Relaxed structures: In2GaSb3

One point defect at a time was put into In2GaSb3: In vacancy (site 1 of 2); In-on-Sb antisite (next to 4 In). The perfect cell has 24 atoms. Its lattice was held, and the atoms relaxed.

A neutral In-on-Sb antisite (next to 4 In) in In2GaSb3 (P3m1), 24-atom cell, relaxed in r2SCAN:
{"group": "P3m1", "cell": {"a": 9.075, "c": 11.143}, "sites": [["Ga", "1c", "2/3", "1/3", 0.6723], ["Ga", "3d", 0.168, 0.3359, 0.6652], ["In", "1a", 0, 0, 0.2405], ["In", "1a", 0, 0, 0.9945], ["In", "1b", "1/3", "2/3", 0.3355], ["In", "3d", 0.0025, 0.5013, 0.9941], ["In", "3d", 0.3292, 0.1646, 0.3443], ["Sb", "1b", "1/3", "2/3", 0.5898], ["Sb", "1c", "2/3", "1/3", 0.9099], ["Sb", "3d", 0.1663, 0.3325, 0.9029], ["Sb", "3d", 0.3353, 0.1677, 0.5975], ["Sb", "3d", 0.501, 0.002, 0.2486]]}

A neutral In-on-Sb antisite (next to 4 In) in In2GaSb3 (P3m1), 24-atom cell, relaxed in PBEsol:
{"group": "P3m1", "cell": {"a": 9.03, "c": 11.081}, "sites": [["Ga", "1c", "2/3", "1/3", 0.6717], ["Ga", "3d", 0.1681, 0.3362, 0.6646], ["In", "1a", 0, 0, 0.2394], ["In", "1a", 0, 0, 0.9933], ["In", "1b", "1/3", "2/3", 0.3344], ["In", "3d", 0.0022, 0.5011, 0.995], ["In", "3d", 0.3272, 0.1636, 0.3442], ["Sb", "1b", "1/3", "2/3", 0.5891], ["Sb", "1c", "2/3", "1/3", 0.9099], ["Sb", "3d", 0.1665, 0.333, 0.9032], ["Sb", "3d", 0.3351, 0.1675, 0.5977], ["Sb", "3d", 0.5015, 0.0031, 0.2493]]}
